Relaxed structures: HfTiNi2Sn2

Films of HfTiNi2Sn2 with (110) faces were cut to different thicknesses. Each has the bulk's composition, and bare surfaces. Indices refer to the conventional cell of the ordered crystal (Pmn21). On the cubic axes of the simpler crystal in which Ti and Hf aren't told apart, (110) is of the type {310}. The in-plane lattice was held at the bulk's, and all atoms relaxed.

The (110) surface of HfTiNi2Sn2 (Pmn21), 3.8 Å film, relaxed in PBE:
12
Lattice="6.0485 0 0 0 9.5428 0 0 0 15.9062" pbc="T T F"
Sn 5.982 3.521 6.827
Ni 4.46 6.043 6.833
Sn 0.116 8.352 6.783
Ni 1.533 1.296 6.885
Hf 3.179 8.451 7.445
Ti 2.875 3.697 7.542
Ti 5.9 1.085 8.364
Hf 0.155 5.874 8.461
Ni 4.557 3.486 9.021
Sn 2.958 1.261 9.079
Sn 3.14 5.972 9.123
Ni 1.436 8.282 9.073

The (110) surface of HfTiNi2Sn2 (Pmn21), 7.6 Å film, relaxed in PBE:
24
Lattice="6.0485 0 0 0 9.5428 0 0 0 19.7264" pbc="T T F"
Sn 0.015 7.704 6.414
Hf 3.045 7.752 6.623
Ni 1.592 2.811 6.759
Sn 3.197 0.982 7.365
Ni 4.405 5.758 7.522
Ti 0.105 0.992 7.616
Sn 5.968 3.846 8.316
Ti 2.977 3.756 8.525
Ni 1.519 8.639 8.46
Hf 5.99 6.654 9.33
Ni 4.527 1.959 9.415
Sn 2.951 6.652 9.392
Sn 5.975 0.043 10.335
Ni 1.503 4.736 10.311
Hf 2.965 0.04 10.397
Ti 6.001 2.938 11.201
Ni 4.543 7.598 11.266
Sn 2.944 2.849 11.41
Ti 3.129 5.703 12.11
Ni 1.381 0.936 12.205
Sn 0.173 5.712 12.361
Ni 4.617 3.883 12.968
Hf 0.021 8.485 13.104
Sn 3.039 8.534 13.313

The (110) surface of HfTiNi2Sn2 (Pmn21), 11.5 Å film, relaxed in PBE:
36
Lattice="6.0485 0 0 0 9.5428 0 0 0 23.5467" pbc="T T F"
Sn 0.055 7.68 6.387
Hf 3.093 7.77 6.634
Ni 1.579 2.827 6.762
Sn 3.209 1.009 7.34
Ni 4.406 5.758 7.535
Ti 0.111 0.987 7.627
Sn 5.971 3.853 8.351
Ni 1.53 8.644 8.44
Ti 2.973 3.765 8.505
Hf 5.975 6.687 9.317
Ni 4.561 1.95 9.412
Sn 2.937 6.637 9.427
Hf 3.015 0.038 10.329
Ni 1.479 4.73 10.338
Sn 6.029 0.033 10.359
Sn 3.022 2.909 11.318
Ti 6.044 2.885 11.277
Ni 4.498 7.609 11.289
Sn 6.046 5.699 12.229
Ni 1.473 0.999 12.258
Ti 3.02 5.722 12.269
Ni 4.503 3.878 13.209
Sn 3.005 8.574 13.187
Hf 6.04 8.569 13.218
Sn 5.961 1.971 14.12
Ni 1.537 6.657 14.135
Hf 2.951 1.921 14.23
Ti 5.997 4.842 15.041
Ni 4.554 9.506 15.107
Sn 2.947 4.755 15.195
Ti 3.135 7.62 15.92
Ni 1.381 2.849 16.012
Sn 0.185 7.598 16.207
Ni 4.604 5.781 16.784
Hf 0.068 0.838 16.913
Sn 3.079 0.927 17.159
